Computed properties of LiZr2S4 (C2/m)

The starting structure is that of LiTi2S4 (C2/m), with Ti replaced by Zr.

The geometry is from r2SCAN (VASP, 520 eV cutoff) under symmetry constraints. Values from PBEsol (Quantum ESPRESSO) and the machine-learned potential PET-OMat-S follow a separate relaxation.

Computing times, on virtual CPUs of a shared server
Method | k-points | One run
r2SCAN (VASP) | 11×7×11 | not given
r2SCAN (GPAW) | 11×7×11 | 19 min on 8 CPUs
PBEsol (Quantum ESPRESSO) | 11×7×11 | not given
MS2 (VASP) | 11×7×11 | not given
PET-OMat-S | n/a | under 1 s on 1 CPU
One run is the wall time to compute the 7-atom cell from scratch, at fixed geometry with those k-points, plus any analysis of its bands, orbitals and charges, which differs between methods.

The density of states is a broadened average over interpolated bands, and can be 20% or more from the value at the Fermi level itself. The formation energy's elemental references include the S8 molecule.

Monoclinic, C2/m (No. 12), with a = 14.036 Å, b = 3.623 Å, c = 6.288 Å, β = 116.2°
Li 2d (0, 1/2, 1/2)
S 4i (0.3726, 0, 0.046), 4i (0.1317, 0, 0.474)
Zr 4i (0.2429, 0, 0.239)

At 0 K, PET-OMat-S finds no imaginary vibration in a supercell of 28 atoms.

Property | Method and value
Formation energy (eV/atom) | r2SCAN gives −1.813, PBEsol gives −1.643, PET-OMat-S gives −1.590
Volume per atom (Å³) | r2SCAN gives 20.50, PBEsol gives 19.63, PET-OMat-S gives 20.61
Bulk modulus (GPa) | PET-OMat-S gives 43
Density of states at E_F (states/eV per atom) | r2SCAN gives 0.34, PBEsol gives 0.32

It has no band gap in r2SCAN, and the states at the Fermi level are mainly Zr d. The tight-binding model GFN1-xTB has no result, as it relaxes the parent to another structure.